Relaxed structures: Y5ScSb6

In Y5ScSb6, one Sb atom in 18 (site 2 of 2) was replaced by Ge, Sn or Te. All runs used one cell of 36 atoms, in which the atoms and the lattice relaxed.

Y5ScSb6 (C2/m), relaxed in HSE06:
{"group": "C2/m", "cell": {"a": 7.518, "b": 13.02, "c": 7.518, "beta": 109.46}, "sites": [["Sb", "4i", 0.2423, 0.5, 0.253], ["Sb", "8j", 0.2436, 0.3373, 0.744], ["Sc", "2d", 0, 0.5, 0.5], ["Y", "2a", 0, 0, 0], ["Y", "4g", 0, 0.3302, 0], ["Y", "4h", 0, 0.1656, 0.5]]}

Ge substituting for Sb (site 2 of 2) in Y5ScSb6 (C2/m), 1 in 18, relaxed in r2SCAN:
36
Lattice="-1.248 -6.513 -7.0869 -1.2485 6.515 -7.0887 10.0345 0.0006 -7.0888" pbc="T T T"
Y 6.288 -2.157 -17.713
Y 6.287 2.166 -17.727
Sb 0.077 0.002 -15.97
Sb 7.599 -0.001 -15.96
Y 5.024 -4.3 -14.174
Y 5.019 0 -14.173
Y 5.018 4.308 -14.185
Sb -1.212 -2.119 -12.36
Sb 6.308 -2.118 -12.364
Sb 2.434 0.027 -12.409
Sb 6.308 2.125 -12.364
Sb -1.19 2.095 -12.337
Y 0.059 -4.266 -10.564
Y 3.664 -2.157 -10.6
Sc 7.532 -0.003 -10.638
Y 3.76 2.155 -10.641
Sc 0.073 -0.109 -10.542
Sb 4.987 -4.388 -8.912
Ge 1.233 -2.126 -8.892
Sb 8.753 -2.118 -8.898
Sb 5.082 -0.003 -8.894
Sb 1.227 2.122 -8.902
Sb 8.754 2.125 -8.895
Sb 4.986 4.394 -8.907
Y 2.463 -4.221 -7.155
Y 2.458 -0.078 -7.159
Y -1.238 -6.504 -7.081
Y -1.151 -2.201 -7.123
Y -1.242 2.206 -7.081
Y 2.513 4.302 -7.086
Sb 3.797 -2.115 -5.278
Sb -0.043 0.033 -5.264
Sb 7.463 -0.001 -5.296
Sb 3.777 2.088 -5.305
Sc 5.009 0.008 -3.552
Y 1.256 -2.156 -3.549

Ge substituting for Sb (site 2 of 2) in Y5ScSb6 (C2/m), 1 in 18, relaxed in PBEsol:
36
Lattice="-1.2293 -6.4163 -6.986 -1.2294 6.4182 -6.9877 9.8833 0.0008 -6.9879" pbc="T T T"
Y 6.193 -2.121 -17.461
Y 6.193 2.127 -17.472
Sb 0.08 0.003 -15.738
Sb 7.49 -0.004 -15.726
Y 4.947 -4.229 -13.975
Y -2.451 0.009 -13.968
Y 4.943 0.002 -13.974
Y 4.943 4.233 -13.983
Sb -1.191 -2.086 -12.179
Sb 6.215 -2.085 -12.183
Sb 2.39 0.031 -12.241
Sb -1.165 2.055 -12.151
Sb 6.215 2.092 -12.184
Y 3.613 -2.122 -10.46
Sc 7.419 0.002 -10.483
Y 3.704 2.12 -10.489
Y 0.055 -4.211 -10.416
Sc 0.064 -0.098 -10.399
Sb 4.908 -4.322 -8.791
Ge 1.212 -2.093 -8.769
Sb 8.619 -2.084 -8.776
Sb 5.007 -0.006 -8.765
Sb 1.205 2.088 -8.781
Sb 8.622 2.095 -8.77
Sb 4.909 4.33 -8.784
Y 2.425 -0.072 -7.054
Y 2.431 -4.154 -7.05
Y -1.138 -2.179 -7.009
Y -1.224 2.185 -6.981
Y 2.473 4.227 -6.987
Sb 3.741 -2.082 -5.199
Sb -0.042 0.037 -5.19
Sb 7.347 -0.001 -5.225
Sb 3.72 2.051 -5.229
Y 1.238 -2.119 -3.497
Sc 4.935 0.006 -3.5

Ge substituting for Sb (site 2 of 2) in Y5ScSb6 (C2/m), 1 in 18, relaxed in HSE06:
36
Lattice="-1.2437 -6.4941 -7.0659 -1.244 6.4953 -7.067 10.0061 0.0003 -7.0686" pbc="T T T"
Y 6.271 -2.149 -17.661
Y 6.271 2.157 -17.674
Sb 0.082 -0.001 -15.921
Sb 7.581 -0.002 -15.911
Y 5.011 -4.284 -14.132
Y 5.006 -0.001 -14.131
Y 5.005 4.29 -14.144
Sb 2.424 0.029 -12.375
Sb -1.207 -2.112 -12.322
Sb 6.293 -2.111 -12.325
Sb -1.182 2.082 -12.294
Sb 6.292 2.117 -12.326
Y 3.654 -2.149 -10.571
Sc 7.511 -0.003 -10.606
Y 3.75 2.146 -10.609
Y 0.06 -4.256 -10.533
Sc 0.071 -0.106 -10.513
Sb 4.973 -4.377 -8.888
Ge 1.229 -2.12 -8.867
Sb 8.728 -2.11 -8.873
Sb 5.071 -0.003 -8.867
Sb 1.222 2.115 -8.878
Sb 8.727 2.117 -8.871
Sb 4.971 4.382 -8.882
Y -1.234 -6.485 -7.06
Y 2.457 -4.204 -7.136
Y -1.147 -2.199 -7.099
Y 2.451 -0.077 -7.138
Y -1.238 2.202 -7.059
Y 2.506 4.284 -7.064
Sb 3.788 -2.107 -5.26
Sb 7.439 -0.002 -5.282
Sb 3.768 2.078 -5.289
Sb -0.044 0.035 -5.247
Y 1.252 -2.148 -3.539
Sc 4.996 0.008 -3.541

Sn substituting for Sb (site 2 of 2) in Y5ScSb6 (C2/m), 1 in 18, relaxed in r2SCAN:
36
Lattice="-1.2526 -6.5332 -7.1103 -1.2514 6.5325 -7.1098 10.0638 0.0006 -7.1109" pbc="T T T"
Y 6.302 -2.166 -17.775
Y 6.302 2.163 -17.774
Sb 0.076 -0.003 -16.021
Sb 7.616 -0.001 -16.015
Y 5.038 -4.321 -14.222
Y -2.5 0 -14.22
Y 5.038 0.002 -14.223
Y 5.038 4.317 -14.222
Sb -1.219 -2.129 -12.404
Sb 6.327 -2.127 -12.402
Sb 2.461 0.007 -12.43
Sb -1.216 2.121 -12.395
Sb 6.327 2.127 -12.402
Sb 2.56 4.407 -12.398
Y 3.772 -2.163 -10.665
Sc 0.014 -0.01 -10.658
Sc 7.553 0.002 -10.663
Y 3.778 2.165 -10.666
Sb 5.005 -4.406 -8.933
Sn 1.229 -2.121 -8.933
Sb 8.776 -2.126 -8.929
Sb 5.103 0.001 -8.914
Sb 1.233 2.128 -8.926
Sb 8.773 2.126 -8.926
Sb 5.005 4.405 -8.928
Y 2.511 -4.306 -7.12
Y -1.244 -2.215 -7.11
Y 2.518 -0.006 -7.114
Y -1.25 2.214 -7.109
Y 2.519 4.318 -7.11
Sb -0.059 0.005 -5.303
Sb 7.485 -0.001 -5.311
Sb 3.807 2.122 -5.296
Y 1.262 -2.168 -3.555
Sc 5.031 -0.001 -3.556
Y 1.261 2.171 -3.549

Sn substituting for Sb (site 2 of 2) in Y5ScSb6 (C2/m), 1 in 18, relaxed in PBEsol:
36
Lattice="-1.234 -6.4343 -7.0084 -1.2327 6.4343 -7.0087 9.914 0.0012 -7.0093" pbc="T T T"
Y 6.207 -2.128 -17.521
Y 6.207 2.126 -17.519
Sb 0.079 0.001 -15.788
Sb 7.51 -0.001 -15.783
Y 4.963 -4.245 -14.019
Y 4.964 0.004 -14.021
Y 4.963 4.242 -14.019
Sb 2.42 0.006 -12.255
Sb -1.197 -2.094 -12.22
Sb 6.235 -2.092 -12.221
Sb -1.196 2.091 -12.216
Sb 6.236 2.093 -12.221
Sb 2.522 4.341 -12.219
Y 3.725 -2.126 -10.517
Sc 0.006 0.003 -10.516
Sc 7.441 0.004 -10.51
Y 3.723 2.129 -10.513
Sc 3.725 6.432 -10.514
Sb 4.925 -4.34 -8.81
Sn 1.208 -2.086 -8.811
Sb 8.643 -2.092 -8.806
Sb 5.029 0 -8.781
Sb 1.213 2.091 -8.803
Sb 8.642 2.095 -8.802
Sb 4.929 4.341 -8.805
Y 2.479 -4.238 -7.012
Y -1.233 -2.192 -7.003
Y 2.487 0 -7.006
Y -1.233 2.192 -7.008
Y 2.481 4.243 -7.01
Y -1.23 6.434 -7.009
Sb -0.061 0.003 -5.234
Sb 7.37 0 -5.24
Sb 3.751 2.091 -5.214
Y 1.243 -2.131 -3.503
Y 1.237 2.128 -3.504

Sn substituting for Sb (site 2 of 2) in Y5ScSb6 (C2/m), 1 in 18, relaxed in HSE06:
36
Lattice="-1.2486 -6.5133 -7.0881 -1.2466 6.5128 -7.0879 10.0336 0.0015 -7.0897" pbc="T T T"
Y 6.284 -2.157 -17.72
Y 6.284 2.154 -17.719
Sb 0.081 -0.003 -15.97
Sb 7.597 -0.001 -15.965
Y 5.024 -4.303 -14.178
Y -2.491 0 -14.176
Y 5.024 0.003 -14.18
Y 5.024 4.301 -14.179
Sb -1.213 -2.121 -12.364
Sb 6.31 -2.118 -12.362
Sb 2.451 0.008 -12.394
Sb -1.209 2.112 -12.354
Sb 6.311 2.12 -12.363
Sb 2.555 4.396 -12.357
Y 3.761 -2.154 -10.633
Sc 0.013 -0.007 -10.627
Sc 7.531 0.003 -10.631
Y 3.767 2.156 -10.633
Sb 4.988 -4.394 -8.908
Sn 1.224 -2.113 -8.908
Sb 8.748 -2.118 -8.904
Sb 5.092 0.001 -8.886
Sb 1.229 2.12 -8.9
Sb 8.745 2.119 -8.901
Sb 4.99 4.394 -8.903
Y 2.503 -4.287 -7.1
Y -1.24 -2.213 -7.087
Y 2.512 -0.006 -7.092
Y -1.246 2.212 -7.087
Y 2.512 4.301 -7.088
Sb -0.062 0.005 -5.287
Sb 7.46 0 -5.297
Sb 3.797 2.113 -5.279
Y 1.258 -2.159 -3.544
Sc 5.016 0 -3.545
Y 1.258 2.162 -3.538

Te substituting for Sb (site 2 of 2) in Y5ScSb6 (C2/m), 1 in 18, relaxed in r2SCAN:
36
Lattice="-1.2522 -6.5315 -7.1092 -1.2542 6.5347 -7.1118 10.0539 -0.0001 -7.1078" pbc="T T T"
Y 6.286 -2.162 -17.778
Y 6.286 2.166 -17.772
Sb 0.069 0.012 -16.019
Sb 7.617 0.002 -16.025
Y 5.032 -4.317 -14.22
Y 8.759 -2.214 -14.206
Y 5.034 0.003 -14.221
Y 1.292 2.173 -14.184
Y 8.798 2.221 -14.222
Y 5.035 4.319 -14.214
Sb 2.553 -4.389 -12.384
Sb -1.212 -2.122 -12.393
Sb 6.321 -2.125 -12.401
Sb 2.458 -0.016 -12.4
Sb -1.227 2.149 -12.423
Sb 6.32 2.125 -12.4
Y 3.819 -2.166 -10.677
Sc 7.543 0.004 -10.661
Sc -0.033 0.063 -10.714
Y 3.778 2.169 -10.661
Sc 3.777 6.529 -10.661
Sb 4.993 -4.405 -8.921
Te 1.232 -2.131 -8.924
Sb 8.766 -2.127 -8.928
Sb 5.086 -0.002 -8.902
Sb 1.228 2.118 -8.93
Sb 8.772 2.131 -8.929
Sb 4.997 4.407 -8.926
Y 2.542 0.035 -7.079
Y 10.048 -0.005 -7.111
Y 2.513 4.32 -7.113
Sb 3.797 -2.13 -5.297
Sb -0.061 -0.014 -5.33
Sb 7.476 0.003 -5.309
Y 1.26 -2.164 -3.551
Y 1.234 2.127 -3.584

Te substituting for Sb (site 2 of 2) in Y5ScSb6 (C2/m), 1 in 18, relaxed in PBEsol:
36
Lattice="-1.2346 -6.438 -7.0059 -1.2364 6.44 -7.0074 9.9008 -0.0006 -7.0021" pbc="T T T"
Y 6.189 -2.127 -17.516
Y 6.188 2.13 -17.512
Sb 0.07 0.009 -15.779
Sb 7.501 0.002 -15.784
Y 4.954 -4.243 -14.009
Y 8.632 -2.194 -14.003
Y 4.956 0.001 -14.01
Y 1.263 2.16 -13.982
Y 4.956 4.245 -14.006
Sb 2.516 -4.33 -12.2
Sb -1.195 -2.091 -12.21
Sb 6.226 -2.094 -12.214
Sb 2.415 -0.015 -12.225
Sb -1.209 2.114 -12.235
Sb 6.225 2.092 -12.213
Y 3.751 -2.13 -10.515
Sc -0.025 0.047 -10.546
Sc 7.427 0 -10.506
Y 3.718 2.132 -10.505
Sc 3.716 6.436 -10.505
Sb 4.915 -4.345 -8.794
Te 1.208 -2.096 -8.8
Sb 8.63 -2.096 -8.8
Sb 5.015 -0.001 -8.766
Sb 1.206 2.088 -8.803
Sb 8.633 2.096 -8.802
Sb 4.918 4.345 -8.799
Y 2.496 0.027 -6.981
Y 9.896 -0.004 -7.004
Y -1.237 2.198 -7.01
Y 2.475 4.246 -7.007
Sb -0.067 -0.013 -5.255
Sb 3.743 -2.098 -5.213
Sb 7.357 0.002 -5.235
Y 1.239 -2.129 -3.5
Y 1.22 2.099 -3.526

Te substituting for Sb (site 2 of 2) in Y5ScSb6 (C2/m), 1 in 18, relaxed in HSE06:
36
Lattice="-1.2478 -6.51 -7.0858 -1.2499 6.5133 -7.0885 10.0203 -0.0001 -7.0848" pbc="T T T"
Y 6.265 -2.152 -17.72
Y 6.265 2.157 -17.715
Sb 0.072 0.013 -15.965
Sb 7.595 0.003 -15.972
Y 5.015 -4.298 -14.173
Y 8.73 -2.211 -14.162
Y 5.018 0.003 -14.175
Y 8.769 2.219 -14.176
Y 5.019 4.3 -14.168
Y 1.288 2.169 -14.136
Sb 6.301 -2.116 -12.358
Sb 2.447 -0.017 -12.358
Sb -1.223 2.142 -12.382
Sb 6.301 2.116 -12.358
Sb 2.547 -4.375 -12.34
Sb -1.205 -2.112 -12.35
Sc -0.03 0.06 -10.677
Y 3.807 -2.157 -10.64
Sc 7.518 0.003 -10.627
Y 3.766 2.16 -10.626
Sc 3.764 6.508 -10.627
Sb 4.974 -4.392 -8.894
Te 1.226 -2.121 -8.898
Sb 8.735 -2.119 -8.902
Sb 5.073 -0.001 -8.871
Sb 1.222 2.108 -8.903
Sb 8.74 2.122 -8.902
Sb 4.979 4.395 -8.899
Y 2.533 0.035 -7.056
Y 10.014 -0.005 -7.088
Y 2.505 4.301 -7.09
Sb 3.786 -2.122 -5.279
Sb -0.064 -0.015 -5.315
Sb 7.447 0.003 -5.293
Y 1.23 2.118 -3.573
Y 1.256 -2.155 -3.539
